Monoclinic Ga2Te4Se from first principles

Ga2Te4Se was derived from Ga2Se5 (C2/m) by replacing 80% of the Se by Te in an ordered pattern.

We optimised the atoms and lattice with plane-wave r2SCAN+D3(BJ) in our DFT code, keeping the symmetry. For comparison we relaxed it with the hybrid HSE06+D3(BJ) (our DFT code), rVV10 (our DFT code) and the machine-learned potential PET-OMAD-S+D3(BJ).

Computing times, on virtual CPUs of a shared AMD EPYC server
Method | k-points | One run
r2SCAN+D3(BJ) (our DFT code) | 7×7×7 | 3 min on 1 CPU
rVV10 (our DFT code) | 7×7×7 | 2 min on 1 CPU
r2SCAN+D4 (our DFT code) | 7×7×7 | 1.7 min on 1 CPU
SCAN+rVV10 (VASP) | 7×7×7 | not given
DD-RSH-CAM (our DFT code) | 4×4×4 | 87 s on 2 CPUs
HSE06+D3(BJ) (our DFT code) | 4×4×4 | 86 s on 2 CPUs
PET-OMAD-S+D3(BJ) | n/a | under 1 s on 1 CPU
One run is the wall time to compute the 7-atom cell from scratch, at fixed geometry with those k-points, plus any analysis of its bands, orbitals and charges, which differs between methods. One run of DD-RSH-CAM (our DFT code) leaves out the run for its permittivity. Semilocal runs correct the energies, forces and stresses of HSE06+D3(BJ) (our DFT code) for a coarse k-mesh, and a single run's time leaves them out.

Spin-orbit coupling is left out of the properties listed below, though the crystal holds Te. HSE06+D3(BJ) (our DFT code): In tests on layered crystals, this functional made a layer's own lattice about 1% too small, and put the layers about 3% too close. The HSE06+D3(BJ) k-mesh is coarse, which can put its gap about 0.05 eV off.

The crystal is monoclinic (C2/m). Its primitive cell in POSCAR format:
Ga2Te4Se
1.0
0 -4.0706 0
-6.6756 2.0353 0.0257
-0.9862 2.0353 -7.8834
Ga Se Te
2 1 4
Direct
0.6219 0.8457 0.398
0.3781 0.1543 0.602
0 0 0
0.8204 0.2497 0.3911
0.1796 0.7503 0.6089
0.5889 0.2865 0.8912
0.4111 0.7135 0.1088

Ga has 4 Te at 2.56 to 2.69 Å.

Property | r2SCAN+D3(BJ) | HSE06+D3(BJ) | rVV10 | PET-OMAD-S+D3(BJ)
Band gap (eV) | 0.59 | 0.62 | 0.29 | n/a
Formation energy (eV/atom) | −0.258 | −0.246 | −0.193 | −0.165
Volume per atom (Å³) | 30.62 | 28.09 | 31.47 | 26.88
Bulk modulus (GPa) | 21 | 29 | 23 | 34
Harmonic-mean electron mass (m_e) | 0.356 | 0.285 | n/a | n/a
Harmonic-mean hole mass (m_e) | 0.32 | n/a | n/a | n/a

In r2SCAN+D3(BJ) the gap is indirect; the valence edge is mainly Te p; the conduction edge is mainly Te p and Ga s. The hybrid DD-RSH-CAM in our DFT code disagrees on the band gap, giving 0.88 eV.

At 0 K, rVV10 finds it unstable, with imaginary vibration at the zone centre (down to 26i cm⁻¹).